Relaxed structures: Mn3WO6

A uniaxial stress strained Mn3WO6 along [11-20]. Positive strain is tensile. Indices refer to the conventional cell of the ordered crystal (R-3). The atoms and the rest of the lattice relaxed, so that the only stress is the imposed one.

Mn3WO6 (R-3), spin-polarized, not the ground state, relaxed in rSCAN (VASP):
{"group": "R-3", "cell": {"a": 8.842, "c": 10.406}, "sites": [["Mn", "18f", 0.039, 0.7704, 0.2105], ["O", "18f", 0.0176, 0.8353, 0.888], ["O", "18f", 0.0246, 0.8303, 0.3991], ["W", "3a", 0, 0, 0], ["W", "3b", 0, 0, 0.5]]}

Mn3WO6 (R-3), -0.5% uniaxial strain along [11-20], spin-polarized, not the ground state, relaxed in r2SCAN (VASP):
{"group": "P-1", "cell": {"a": 6.175, "b": 6.185, "c": 6.204, "alpha": 91.39, "beta": 91.48, "gamma": 91.05}, "sites": [["Mn", "2i", 0.0571, 0.5598, 0.7501], ["Mn", "2i", 0.2496, 0.9429, 0.4403], ["Mn", "2i", 0.4397, 0.2504, 0.9435], ["O", "2i", 0.0532, 0.9067, 0.7065], ["O", "2i", 0.0936, 0.2941, 0.9479], ["O", "2i", 0.2042, 0.5701, 0.4243], ["O", "2i", 0.2945, 0.9464, 0.0942], ["O", "2i", 0.4237, 0.2052, 0.5669], ["O", "2i", 0.4314, 0.5748, 0.795], ["W", "1a", 0, 0, 0], ["W", "1h", 0.5, 0.5, 0.5]]}

Mn3WO6 (R-3), -0.5% uniaxial strain along [11-20], spin-polarized, not the ground state, relaxed in PBEsol (VASP):
{"group": "P-1", "cell": {"a": 6.127, "b": 6.137, "c": 6.157, "alpha": 91.6, "beta": 91.69, "gamma": 91.26}, "sites": [["Mn", "2i", 0.0582, 0.5592, 0.7504], ["Mn", "2i", 0.2492, 0.9417, 0.441], ["Mn", "2i", 0.4405, 0.2502, 0.9421], ["O", "2i", 0.0548, 0.9016, 0.7045], ["O", "2i", 0.0988, 0.2961, 0.9462], ["O", "2i", 0.2019, 0.5717, 0.4213], ["O", "2i", 0.2965, 0.9444, 0.0993], ["O", "2i", 0.4207, 0.203, 0.5684], ["O", "2i", 0.4299, 0.5777, 0.7972], ["W", "1a", 0, 0, 0], ["W", "1h", 0.5, 0.5, 0.5]]}

Mn3WO6 (R-3), -0.5% uniaxial strain along [11-20], spin-polarized, not the ground state, relaxed in rSCAN (VASP):
{"group": "P-1", "cell": {"a": 6.157, "b": 6.166, "c": 6.184, "alpha": 91.46, "beta": 91.54, "gamma": 91.15}, "sites": [["Mn", "2i", 0.0578, 0.5599, 0.7503], ["Mn", "2i", 0.2494, 0.9422, 0.4402], ["Mn", "2i", 0.4397, 0.2502, 0.9425], ["O", "2i", 0.053, 0.9062, 0.7062], ["O", "2i", 0.094, 0.2944, 0.9479], ["O", "2i", 0.2041, 0.5704, 0.4237], ["O", "2i", 0.2948, 0.9466, 0.0946], ["O", "2i", 0.4231, 0.205, 0.5677], ["O", "2i", 0.431, 0.5756, 0.7951], ["W", "1a", 0, 0, 0], ["W", "1h", 0.5, 0.5, 0.5]]}

Mn3WO6 (R-3), -1% uniaxial strain along [11-20], spin-polarized, not the ground state, relaxed in r2SCAN (VASP):
{"group": "P-1", "cell": {"a": 6.159, "b": 6.181, "c": 6.218, "alpha": 91.34, "beta": 91.51, "gamma": 90.66}, "sites": [["Mn", "2i", 0.0566, 0.5598, 0.7499], ["Mn", "2i", 0.2496, 0.9435, 0.4404], ["Mn", "2i", 0.4392, 0.2512, 0.9447], ["O", "2i", 0.0537, 0.9073, 0.707], ["O", "2i", 0.0931, 0.2942, 0.9486], ["O", "2i", 0.2034, 0.5719, 0.4242], ["O", "2i", 0.2951, 0.9456, 0.0946], ["O", "2i", 0.4231, 0.2056, 0.5653], ["O", "2i", 0.431, 0.5739, 0.7949], ["W", "1a", 0, 0, 0], ["W", "1h", 0.5, 0.5, 0.5]]}

Mn3WO6 (R-3), -1% uniaxial strain along [11-20], spin-polarized, not the ground state, relaxed in PBEsol (VASP):
{"group": "P-1", "cell": {"a": 6.11, "b": 6.131, "c": 6.173, "alpha": 91.56, "beta": 91.73, "gamma": 90.88}, "sites": [["Mn", "2i", 0.0577, 0.5593, 0.7503], ["Mn", "2i", 0.2491, 0.9422, 0.4411], ["Mn", "2i", 0.4401, 0.2512, 0.9429], ["O", "2i", 0.055, 0.9023, 0.7049], ["O", "2i", 0.0985, 0.2963, 0.9471], ["O", "2i", 0.2012, 0.5736, 0.4212], ["O", "2i", 0.297, 0.9435, 0.0996], ["O", "2i", 0.42, 0.2033, 0.5667], ["O", "2i", 0.4296, 0.5767, 0.797], ["W", "1a", 0, 0, 0], ["W", "1h", 0.5, 0.5, 0.5]]}

Mn3WO6 (R-3), -1% uniaxial strain along [11-20], spin-polarized, not the ground state, relaxed in rSCAN (VASP):
{"group": "P-1", "cell": {"a": 6.141, "b": 6.16, "c": 6.197, "alpha": 91.41, "beta": 91.58, "gamma": 90.77}, "sites": [["Mn", "2i", 0.0573, 0.5599, 0.7501], ["Mn", "2i", 0.2493, 0.9426, 0.4403], ["Mn", "2i", 0.4394, 0.251, 0.9434], ["O", "2i", 0.0535, 0.9068, 0.7067], ["O", "2i", 0.0936, 0.2945, 0.9486], ["O", "2i", 0.2034, 0.5721, 0.4236], ["O", "2i", 0.2953, 0.9459, 0.0949], ["O", "2i", 0.4225, 0.2054, 0.5663], ["O", "2i", 0.4307, 0.5749, 0.7949], ["W", "1a", 0, 0, 0], ["W", "1h", 0.5, 0.5, 0.5]]}

Mn3WO6 (R-3), -1.5% uniaxial strain along [11-20], spin-polarized, not the ground state, relaxed in r2SCAN (VASP):
{"group": "P-1", "cell": {"a": 6.142, "b": 6.176, "c": 6.233, "alpha": 91.29, "beta": 91.56, "gamma": 90.25}, "sites": [["Mn", "2i", 0.0561, 0.5598, 0.7496], ["Mn", "2i", 0.2495, 0.944, 0.4406], ["Mn", "2i", 0.4388, 0.252, 0.9456], ["O", "2i", 0.0542, 0.908, 0.7076], ["O", "2i", 0.0926, 0.2942, 0.9494], ["O", "2i", 0.2026, 0.5739, 0.4242], ["O", "2i", 0.2958, 0.945, 0.0949], ["O", "2i", 0.4225, 0.206, 0.5635], ["O", "2i", 0.4307, 0.5728, 0.7948], ["W", "1a", 0, 0, 0], ["W", "1h", 0.5, 0.5, 0.5]]}

Mn3WO6 (R-3), -1.5% uniaxial strain along [11-20], spin-polarized, not the ground state, relaxed in PBEsol (VASP):
{"group": "P-1", "cell": {"a": 6.093, "b": 6.127, "c": 6.188, "alpha": 91.51, "beta": 91.78, "gamma": 90.47}, "sites": [["Mn", "2i", 0.0572, 0.5593, 0.7501], ["Mn", "2i", 0.2489, 0.9426, 0.4413], ["Mn", "2i", 0.4397, 0.2521, 0.9441], ["O", "2i", 0.0554, 0.9031, 0.7055], ["O", "2i", 0.098, 0.2964, 0.948], ["O", "2i", 0.2004, 0.5755, 0.4211], ["O", "2i", 0.2977, 0.9426, 0.0999], ["O", "2i", 0.4194, 0.2037, 0.5647], ["O", "2i", 0.4292, 0.5754, 0.7968], ["W", "1a", 0, 0, 0], ["W", "1h", 0.5, 0.5, 0.5]]}

Mn3WO6 (R-3), -1.5% uniaxial strain along [11-20], spin-polarized, not the ground state, relaxed in rSCAN (VASP):
{"group": "P-1", "cell": {"a": 6.125, "b": 6.155, "c": 6.212, "alpha": 91.36, "beta": 91.61, "gamma": 90.36}, "sites": [["Mn", "2i", 0.0568, 0.5599, 0.7498], ["Mn", "2i", 0.2492, 0.9431, 0.4404], ["Mn", "2i", 0.4389, 0.2519, 0.9445], ["O", "2i", 0.054, 0.9074, 0.7072], ["O", "2i", 0.0931, 0.2946, 0.9493], ["O", "2i", 0.2026, 0.574, 0.4236], ["O", "2i", 0.296, 0.9452, 0.0952], ["O", "2i", 0.4219, 0.2058, 0.5647], ["O", "2i", 0.4304, 0.5739, 0.7948], ["W", "1a", 0, 0, 0], ["W", "1h", 0.5, 0.5, 0.5]]}

Mn3WO6 (R-3), -1.5% uniaxial strain along [11-20], other dimensions held, spin-polarized, not the ground state, relaxed in r2SCAN (VASP):
{"group": "P-1", "cell": {"a": 6.142, "b": 6.142, "c": 6.189, "alpha": 91.49, "beta": 91.49, "gamma": 90.61}, "sites": [["Mn", "2i", 0.0576, 0.5601, 0.7497], ["Mn", "2i", 0.2492, 0.9429, 0.4396], ["Mn", "2i", 0.438, 0.2509, 0.9428], ["O", "2i", 0.0534, 0.9068, 0.7058], ["O", "2i", 0.0933, 0.2953, 0.9487], ["O", "2i", 0.2034, 0.5729, 0.4223], ["O", "2i", 0.2957, 0.9459, 0.0945], ["O", "2i", 0.4213, 0.2052, 0.568], ["O", "2i", 0.4299, 0.5771, 0.7951], ["W", "1a", 0, 0, 0], ["W", "1h", 0.5, 0.5, 0.5]]}

Mn3WO6 (R-3), -1.5% uniaxial strain along [11-20], other dimensions held, spin-polarized, not the ground state, relaxed in PBEsol (VASP):
{"group": "P-1", "cell": {"a": 6.095, "b": 6.095, "c": 6.142, "alpha": 91.66, "beta": 91.66, "gamma": 90.78}, "sites": [["Mn", "2i", 0.058, 0.5596, 0.75], ["Mn", "2i", 0.2489, 0.9422, 0.4404], ["Mn", "2i", 0.439, 0.2507, 0.9423], ["O", "2i", 0.0545, 0.9021, 0.7035], ["O", "2i", 0.0983, 0.2975, 0.9474], ["O", "2i", 0.2013, 0.5746, 0.4193], ["O", "2i", 0.2978, 0.9442, 0.0994], ["O", "2i", 0.4184, 0.203, 0.5695], ["O", "2i", 0.4281, 0.5796, 0.7973], ["W", "1a", 0, 0, 0], ["W", "1h", 0.5, 0.5, 0.5]]}

Mn3WO6 (R-3), -1.5% uniaxial strain along [11-20], other dimensions held, spin-polarized, not the ground state, relaxed in rSCAN (VASP):
{"group": "P-1", "cell": {"a": 6.126, "b": 6.126, "c": 6.173, "alpha": 91.53, "beta": 91.53, "gamma": 90.65}, "sites": [["Mn", "2i", 0.0577, 0.56, 0.7498], ["Mn", "2i", 0.2491, 0.9427, 0.4397], ["Mn", "2i", 0.4384, 0.2508, 0.9427], ["O", "2i", 0.0533, 0.9065, 0.7056], ["O", "2i", 0.0937, 0.2955, 0.9488], ["O", "2i", 0.2034, 0.5731, 0.4221], ["O", "2i", 0.2959, 0.946, 0.0949], ["O", "2i", 0.4211, 0.205, 0.5683], ["O", "2i", 0.4296, 0.5773, 0.7952], ["W", "1a", 0, 0, 0], ["W", "1h", 0.5, 0.5, 0.5]]}
